Relaxed structures: ScBi2SbSe6

Sheets with different numbers of (100) layers were taken from layered ScBi2SbSe6, stacked as in the bulk. Indices refer to the conventional cell of the ordered crystal (Cm). Each sheet stands free in vacuum, and its atoms and in-plane lattice relaxed.

ScBi2SbSe6 (Cm), relaxed in rVV10 (our DFT code):
{"group": "Cm", "cell": {"a": 19.372, "b": 4.099, "c": 7.182, "beta": 96.68}, "sites": [["Bi", "2a", 0.3993, 0, 0.7996], ["Bi", "2a", 0.4028, 0.5, 0.2983], ["Sb", "2a", 0.1058, 0, 0.6995], ["Sc", "2a", 0.0941, 0.5, 0.204], ["Se", "2a", 0.0069, 0.5, 0.4856], ["Se", "2a", 0.0105, 0, 0.0184], ["Se", "2a", 0.1707, 0, 0.3763], ["Se", "2a", 0.1761, 0.5, 0.9087], ["Se", "2a", 0.3167, 0, 0.1025], ["Se", "2a", 0.3173, 0.5, 0.6071]]}

ScBi2SbSe6 (Cm), relaxed in r2SCAN+D3(BJ) (our DFT code):
{"group": "Cm", "cell": {"a": 19.458, "b": 4.018, "c": 7.054, "beta": 96.49}, "sites": [["Bi", "2a", 0.4008, 0, 0.8006], ["Bi", "2a", 0.4058, 0.5, 0.2987], ["Sb", "2a", 0.1035, 0, 0.6975], ["Sc", "2a", 0.0921, 0.5, 0.2031], ["Se", "2a", 0.0062, 0.5, 0.4859], ["Se", "2a", 0.0097, 0, 0.0185], ["Se", "2a", 0.1675, 0, 0.3794], ["Se", "2a", 0.1721, 0.5, 0.9036], ["Se", "2a", 0.321, 0, 0.104], ["Se", "2a", 0.3212, 0.5, 0.6085]]}

A sheet of ScBi2SbSe6 (Cm), 1 layer, relaxed in HSE06+D3 (VASP):
10
Lattice="4.0089 0 0 0 7.0415 0 0 0 19.9161" pbc="T T F"
Se 0 2.355 6.571
Se 2.004 5.923 6.576
Bi 2.004 1.18 8.093
Bi 0 4.738 8.23
Se 2.004 3.635 10.131
Se 0 6.929 10.197
Sc 2.004 5.808 11.797
Sb 0 2.363 12.051
Se 0 4.728 13.265
Se 2.004 1.071 13.361

A sheet of ScBi2SbSe6 (Cm), 1 layer, relaxed in rVV10 (our DFT code):
10
Lattice="4.0834 0 0 0 7.1543 0 0 0 19.9161" pbc="T T F"
Se 0 2.394 6.502
Se 2.042 6.018 6.491
Bi 2.042 1.203 8.09
Bi 0 4.806 8.163
Se 2.042 3.693 10.139
Se 0 7.05 10.206
Sc 2.042 5.903 11.839
Sb 0 2.389 12.099
Se 0 4.849 13.309
Se 2.042 1.044 13.434

A sheet of ScBi2SbSe6 (Cm), 1 layer, relaxed in r2SCAN+D3(BJ) (our DFT code):
10
Lattice="4.0146 0 0 0 7.0492 0 0 0 19.9161" pbc="T T F"
Se 0 2.361 6.561
Se 2.007 5.929 6.561
Bi 2.007 1.184 8.104
Bi 0 4.739 8.214
Se 2.007 3.638 10.134
Se 0 6.941 10.199
Sc 2.007 5.816 11.807
Sb 0 2.362 12.056
Se 0 4.743 13.265
Se 2.007 1.058 13.371

A sheet of ScBi2SbSe6 (Cm), 2 layers, relaxed in HSE06+D3 (VASP):
20
Lattice="4.0102 0 0 0 7.0462 0 0 0 29.5376" pbc="T T F"
Se 0 2.363 6.483
Se 2.005 5.934 6.487
Bi 2.005 1.187 8.003
Bi 0 4.748 8.139
Se 2.005 3.643 10.038
Se 0 6.939 10.105
Sc 2.005 5.817 11.703
Sb 0 2.366 11.949
Se 0 4.736 13.166
Se 2.005 1.074 13.256
Se 2.005 3.461 16.299
Se 0 7.025 16.296
Bi 0 2.282 17.813
Bi 2.005 5.839 17.948
Se 0 4.739 19.843
Se 2.005 0.988 19.913
Sc 0 6.913 21.51
Sb 2.005 3.464 21.762
Se 2.005 5.83 22.975
Se 0 2.174 23.072

A sheet of ScBi2SbSe6 (Cm), 2 layers, relaxed in rVV10 (our DFT code):
20
Lattice="4.0905 0 0 0 7.1694 0 0 0 29.5376" pbc="T T F"
Se 0 2.396 6.486
Se 2.045 6.032 6.472
Bi 2.045 1.205 8.069
Bi 0 4.816 8.14
Se 2.045 3.703 10.114
Se 0 7.059 10.186
Sc 2.045 5.911 11.813
Sb 0 2.387 12.061
Se 0 4.855 13.285
Se 2.045 1.046 13.404
Se 0 7.149 16.14
Se 2.045 3.534 16.153
Bi 0 2.335 17.736
Bi 2.045 5.938 17.818
Se 0 4.829 19.785
Se 2.045 1.023 19.854
Sc 0 7.045 21.484
Sb 2.045 3.52 21.741
Se 2.045 5.986 22.947
Se 0 2.177 23.074

A sheet of ScBi2SbSe6 (Cm), 2 layers, relaxed in r2SCAN+D3(BJ) (our DFT code):
20
Lattice="4.0165 0 0 0 7.0534 0 0 0 29.5376" pbc="T T F"
Se 0 2.364 6.525
Se 2.008 5.938 6.522
Bi 2.008 1.188 8.068
Bi 0 4.746 8.173
Se 2.008 3.645 10.093
Se 0 6.946 10.16
Sc 2.008 5.822 11.768
Sb 0 2.362 12.004
Se 0 4.749 13.223
Se 2.008 1.06 13.32
Se 2.008 3.471 16.231
Se 0 7.032 16.226
Bi 0 2.29 17.77
Bi 2.008 5.843 17.88
Se 0 4.745 19.795
Se 2.008 0.995 19.863
Sc 0 6.926 21.47
Sb 2.008 3.467 21.714
Se 2.008 5.85 22.925
Se 0 2.165 23.031
